Relaxed structures: MnAuO3

One point defect at a time was put into MnAuO3: O vacancy (next to 1 Au and 2 Mn); Au interstitial; H interstitial. The perfect cell has 30 atoms. Its lattice was held, and the atoms relaxed.

MnAuO3 (P21/m), spin-polarized, not the ground state, relaxed in r2SCAN+rVV10:
{"group": "P2_1/m", "cell": {"a": 4.411, "b": 5.894, "c": 4.91, "beta": 96.61}, "sites": [["Au", "2a", 0, 0, 0], ["Mn", "2e", 0.4711, 0.25, 0.5286], ["O", "2e", 0.2595, 0.25, 0.883], ["O", "4f", 0.2619, 0.5047, 0.3553]]}

A neutral O vacancy (next to 1 Au and 2 Mn) in MnAuO3 (P21/m), 30-atom cell, spin-polarized, not the ground state, relaxed in r2SCAN:
29
Lattice="5.1195 0 -4.864 -4.4787 -5.9061 -0.0261 -3.8378 5.9061 -4.9161" pbc="T T T"
Au -2.908 -0.022 -9.458
O -2.185 2.994 -8.122
Mn -1.09 1.548 -7.618
Mn -1.534 -1.572 -7.201
Mn -1.473 4.488 -7.185
O -4.797 -0.001 -6.685
O -0.555 -0.022 -6.697
O -0.37 -3.001 -6.592
O -0.37 3.02 -6.603
O -2.673 -1.462 -5.553
O 1.736 -1.458 -5.616
O -2.463 4.384 -5.328
Au 0.565 0.008 -4.972
Au 0.655 -2.966 -4.907
Au -3.86 0.012 -4.942
Au -3.823 2.968 -4.9
Au 0.617 2.963 -4.896
O -5.083 1.486 -4.388
O -0.59 1.495 -4.307
O -0.359 -4.471 -4.102
O 1.617 0.048 -3.26
O -2.836 -2.972 -3.224
O -2.915 0.01 -3.203
O -2.938 2.837 -3.134
Mn -1.744 -4.393 -2.648
Mn -1.732 1.387 -2.614
Mn -2.05 -1.445 -2.307
O -0.934 -2.891 -1.733
O -0.991 -0.042 -1.717

A neutral O vacancy (next to 1 Au and 2 Mn) in MnAuO3 (P21/m), 30-atom cell, spin-polarized, not the ground state, relaxed in PBEsol (doubtful: it relaxed to a cell whose proportions differ from the given one's by over 8%):
29
Lattice="5.1043 0 -4.8484 -4.4697 -5.8384 -0.0307 -3.8352 5.8384 -4.9097" pbc="T T T"
Au -2.893 -0.018 -9.397
O -2.16 3.001 -8.132
Mn -1.073 1.547 -7.634
Mn -1.576 -1.543 -7.196
Mn -1.505 4.461 -7.128
O -0.598 -0.015 -6.767
O -4.773 -0.003 -6.67
O -0.379 -3.004 -6.606
O -0.423 2.969 -6.558
O 1.784 -1.449 -5.669
O -2.649 -1.491 -5.562
O -2.443 4.35 -5.338
Au 0.543 0.002 -4.959
Au 0.67 -2.939 -4.923
Au -3.834 -0.003 -4.939
Au -3.818 2.933 -4.903
Au 0.58 2.92 -4.849
O -5.089 1.458 -4.382
O -0.711 1.479 -4.248
O -0.369 -4.412 -4.041
O -2.82 -2.942 -3.192
O -2.87 0.01 -3.205
O 1.621 0.071 -3.161
O -2.92 2.77 -3.14
Mn -1.709 -4.354 -2.661
Mn -1.666 1.367 -2.686
Mn -2.089 -1.429 -2.258
O -0.935 -2.836 -1.744
O -1.039 -0.006 -1.71

A neutral O vacancy (next to 1 Au and 2 Mn) in MnAuO3 (P21/m), 30-atom cell, spin-polarized, not the ground state, relaxed in r2SCAN+rVV10:
29
Lattice="5.0234 0 -4.8283 -4.4109 -5.8936 -0.0431 -3.7984 5.8936 -4.9144" pbc="T T T"
Au -2.905 -0.02 -9.438
O -2.212 2.986 -8.089
Mn -1.126 1.539 -7.588
Mn -1.531 -1.56 -7.209
Mn -1.467 4.477 -7.176
O -4.717 -0.004 -6.7
O -0.553 -0.022 -6.692
O -0.367 -2.984 -6.593
O -0.375 3.008 -6.596
O 1.727 -1.452 -5.561
O -2.617 -1.464 -5.523
O -2.409 4.373 -5.292
Au 0.536 0.009 -4.951
Au 0.623 -2.957 -4.891
Au -3.815 0.01 -4.94
Au -3.783 2.96 -4.897
Au 0.588 2.955 -4.877
O -5.054 1.481 -4.417
O -0.635 1.492 -4.317
O -0.412 -4.461 -4.125
O -2.828 -2.964 -3.207
O -2.902 0.009 -3.185
O 1.558 0.048 -3.225
O -2.928 2.829 -3.12
Mn -1.743 -4.385 -2.629
Mn -1.728 1.387 -2.591
Mn -2.011 -1.442 -2.318
O -0.904 -2.887 -1.743
O -0.959 -0.041 -1.715

A neutral Au interstitial in MnAuO3 (P21/m), 30-atom cell, spin-polarized, not the ground state, relaxed in r2SCAN:
31
Lattice="5.1195 0 -4.864 -4.4787 -5.9061 -0.0261 -3.8378 5.9061 -4.9161" pbc="T T T"
O -2.152 0.015 -8.047
O -2.203 2.838 -7.986
Mn -1.005 1.445 -7.519
Mn -1.42 -1.454 -7.163
Mn -1.385 4.39 -7.194
O -4.728 -0.105 -6.693
O -0.087 -0.091 -6.693
O -0.195 2.989 -6.731
O -0.121 -2.813 -6.645
O -2.518 -1.467 -5.468
O -2.602 4.427 -5.539
O 1.964 -1.491 -5.281
Au -3.771 0.03 -4.969
Au 0.718 2.923 -4.983
Au -8.246 0.025 -4.939
Au -3.78 2.939 -4.917
Au 0.716 -2.987 -4.81
Au 0.726 0.016 -4.846
O -5.004 1.462 -4.367
O -0.545 1.5 -4.438
O -0.524 -4.449 -4.291
O -2.859 -3.111 -3.267
O -2.809 0.192 -3.262
O -2.787 2.995 -3.182
Au -0.861 -1.466 -3.149
O 1.613 0.013 -3.091
Mn -1.71 -4.487 -2.581
Mn -1.65 1.571 -2.622
Mn -3.501 -1.459 -2.394
O -0.913 -3.093 -1.684
O -0.877 0.18 -1.694

A neutral Au interstitial in MnAuO3 (P21/m), 30-atom cell, spin-polarized, not the ground state, relaxed in PBEsol (doubtful: it relaxed to a cell whose proportions differ from the given one's by over 8%):
31
Lattice="5.1043 0 -4.8484 -4.4697 -5.8384 -0.0307 -3.8352 5.8384 -4.9097" pbc="T T T"
O -2.2 0.024 -8.013
O -2.141 2.824 -7.982
Mn -1.001 1.435 -7.519
Mn -1.482 -1.443 -7.162
Mn -1.388 4.346 -7.152
O -0.13 -2.752 -6.711
O -4.705 -0.088 -6.672
O -0.109 -0.117 -6.717
O -0.206 2.939 -6.671
O -2.481 -1.467 -5.466
O -2.563 4.389 -5.514
O 1.991 -1.463 -5.375
Au -8.244 0.036 -4.929
Au -3.77 0.004 -4.939
Au -3.764 2.898 -4.91
Au 0.701 2.896 -4.922
Au 0.717 -2.941 -4.82
Au 0.734 0.018 -4.837
O -5.021 1.441 -4.355
O -0.588 1.475 -4.36
O -0.589 -4.384 -4.27
O -2.864 -2.985 -3.179
O -2.844 0.082 -3.178
Au -0.84 -1.442 -3.133
O 1.675 0.028 -3.075
O -2.837 2.929 -3.149
Mn -1.653 -4.419 -2.604
Mn -1.651 1.522 -2.65
Mn -3.726 -1.458 -2.436
O -0.798 -3.091 -1.741
O -0.791 0.221 -1.742

A neutral Au interstitial in MnAuO3 (P21/m), 30-atom cell, spin-polarized, not the ground state, relaxed in r2SCAN+rVV10:
31
Lattice="5.0234 0 -4.8283 -4.4109 -5.8936 -0.0431 -3.7984 5.8936 -4.9144" pbc="T T T"
O -2.169 0.016 -8.019
O -2.214 2.83 -7.958
Mn -1.028 1.44 -7.482
Mn -1.423 -1.45 -7.153
Mn -1.377 4.379 -7.19
O -4.659 -0.106 -6.701
O -0.103 -0.091 -6.675
O -0.195 2.982 -6.721
O -0.135 -2.807 -6.627
O -2.556 4.418 -5.516
O -2.47 -1.462 -5.432
O 1.96 -1.49 -5.245
Au -8.144 0.024 -4.952
Au -3.734 0.033 -4.967
Au 0.69 2.915 -4.964
Au -3.749 2.936 -4.916
Au 0.7 -2.986 -4.798
Au 0.711 0.018 -4.836
O -4.982 1.46 -4.392
O -0.579 1.491 -4.448
O -0.56 -4.436 -4.294
O -2.847 -3.121 -3.259
O -2.798 0.209 -3.254
Au -0.857 -1.462 -3.155
O -2.769 2.992 -3.179
O 1.567 0.009 -3.07
Mn -1.703 -4.479 -2.567
Mn -1.642 1.571 -2.611
Mn -3.441 -1.457 -2.392
O -0.914 -3.077 -1.683
O -0.876 0.172 -1.691

A neutral H interstitial in MnAuO3 (P21/m), 30-atom cell, spin-polarized, not the ground state, relaxed in r2SCAN:
31
Lattice="5.1195 0 -4.864 -4.4787 -5.9061 -0.0261 -3.8378 5.9061 -4.9161" pbc="T T T"
O -2.133 0.036 -8.112
O -2.219 2.943 -8.074
Mn -1.085 1.527 -7.581
H 0.799 -0.064 -7.259
Mn -1.454 -1.54 -7.205
Mn -1.392 4.416 -7.173
O -4.701 -0.052 -6.71
O -0.069 -0.014 -6.719
O -0.309 -2.99 -6.622
O -0.259 2.979 -6.643
O -2.567 -1.498 -5.492
O 1.918 -1.522 -5.462
O -2.568 4.403 -5.488
Au -3.805 -0.034 -4.957
Au -3.78 2.91 -4.957
Au 0.669 -2.987 -4.903
Au 0.743 -0.028 -4.855
Au 0.688 2.922 -4.901
Au -3.793 5.876 -4.925
O -5.016 1.446 -4.4
O -0.537 -4.468 -4.327
O -0.518 1.43 -4.335
O -2.845 -3.028 -3.185
O -2.817 2.832 -3.243
O -2.966 -0.037 -3.135
O 1.616 0.004 -3.1
Mn -1.705 -4.455 -2.63
Mn -1.713 1.413 -2.633
Mn -2.029 -1.541 -2.311
O -0.899 -2.95 -1.775
O -0.945 -0.091 -1.735

A neutral H interstitial in MnAuO3 (P21/m), 30-atom cell, spin-polarized, not the ground state, relaxed in PBEsol (doubtful: it relaxed to a cell whose proportions differ from the given one's by over 8%):
31
Lattice="5.1043 0 -4.8484 -4.4697 -5.8384 -0.0307 -3.8352 5.8384 -4.9097" pbc="T T T"
O -2.158 -0.007 -8.056
O -2.229 2.872 -8.048
Mn -1.089 1.488 -7.553
H 0.839 -0.059 -7.268
Mn -1.412 -1.521 -7.212
Mn -1.406 4.356 -7.174
O -4.712 -0.057 -6.722
O -0.078 -0.033 -6.73
O -0.277 2.93 -6.656
O -0.288 -2.923 -6.647
O -2.521 -1.482 -5.54
O 1.935 -1.498 -5.458
O -2.544 4.349 -5.512
Au -3.796 -0.037 -4.964
Au 0.661 -2.949 -4.892
Au -3.783 2.883 -4.936
Au 0.687 2.889 -4.901
Au -3.793 5.806 -4.917
Au 0.718 -0.026 -4.835
O -5.036 1.423 -4.353
O -0.576 -4.413 -4.299
O -0.565 1.424 -4.287
O -2.83 -2.984 -3.176
O -2.833 2.84 -3.191
O -2.97 -0.029 -3.111
O 1.593 0.004 -3.069
Mn -1.705 -4.407 -2.632
Mn -1.717 1.416 -2.624
Mn -2.032 -1.523 -2.291
O -0.898 -2.925 -1.77
O -0.947 -0.061 -1.747

A neutral H interstitial in MnAuO3 (P21/m), 30-atom cell, spin-polarized, not the ground state, relaxed in r2SCAN+rVV10:
31
Lattice="5.0234 0 -4.8283 -4.4109 -5.8936 -0.0431 -3.7984 5.8936 -4.9144" pbc="T T T"
O -2.154 0.033 -8.081
O -2.232 2.936 -8.047
Mn -1.113 1.52 -7.54
Mn -1.446 -1.536 -7.203
H 0.782 -0.056 -7.24
Mn -1.387 4.406 -7.168
O -4.636 -0.052 -6.718
O -0.097 -0.018 -6.696
O -0.307 -2.98 -6.616
O -0.262 2.971 -6.632
O -2.516 -1.496 -5.465
O -2.517 4.392 -5.456
O 1.899 -1.516 -5.419
Au -3.765 -0.034 -4.959
Au -3.744 2.904 -4.952
Au 0.642 -2.979 -4.886
Au 0.659 2.916 -4.881
Au -3.755 5.863 -4.924
Au 0.706 -0.028 -4.835
O -4.99 1.44 -4.423
O -0.579 -4.457 -4.339
O -0.562 1.429 -4.34
O -2.833 -3.021 -3.173
O -2.812 2.827 -3.223
O -2.945 -0.037 -3.132
O 1.563 0.003 -3.074
Mn -1.7 -4.447 -2.615
Mn -1.707 1.414 -2.617
Mn -1.992 -1.538 -2.325
O -0.872 -2.946 -1.783
O -0.917 -0.089 -1.747
